Relaxed structures: Ti2AlC

The amount of Zn in Ti2AlC was varied, by putting it in place of one Al atom in cells of 32 and 16 atoms. In each cell the atoms and the lattice relaxed.

Zn substituting for Al in Ti2AlC (P63/mmc), 12.5% Zn, relaxed in PBEsol (GPAW):
{"group": "P-6m2", "cell": {"a": 6.074, "c": 13.648}, "sites": [["Al", "1e", "2/3", "1/3", 0], ["Al", "3j", 0.1668, 0.3336, 0], ["Al", "3k", 0.5021, 0.0041, 0.5], ["C", "2h", "1/3", "2/3", 0.2507], ["C", "6n", 0.3331, 0.1666, 0.2501], ["Ti", "2g", 0, 0, 0.1663], ["Ti", "2i", "2/3", "1/3", 0.333], ["Ti", "6n", 0.0002, 0.5001, 0.1666], ["Ti", "6n", 0.1661, 0.3323, 0.3336], ["Zn", "1b", 0, 0, 0.5]]}

Zn substituting for Al in Ti2AlC (P63/mmc), 25% Zn, relaxed in PBEsol (GPAW):
16
Lattice="3.0349 0 0 -1.5174 2.6283 0 0 0 27.24" pbc="T T T"
C 0 0 0.007
Ti 0 1.752 1.147
Al 1.517 0.876 3.421
Ti 0 1.752 5.688
C 0 0 6.838
Ti 1.517 0.876 7.978
Zn 0 1.752 10.215
Ti 1.517 0.876 12.452
C 0 0 13.592
Ti 0 1.752 14.742
Al 1.517 0.876 17.009
Ti 0 1.752 19.283
C 0 0 20.423
Ti 1.517 0.876 21.564
Al 0 1.752 23.835
Ti 1.517 0.876 26.106
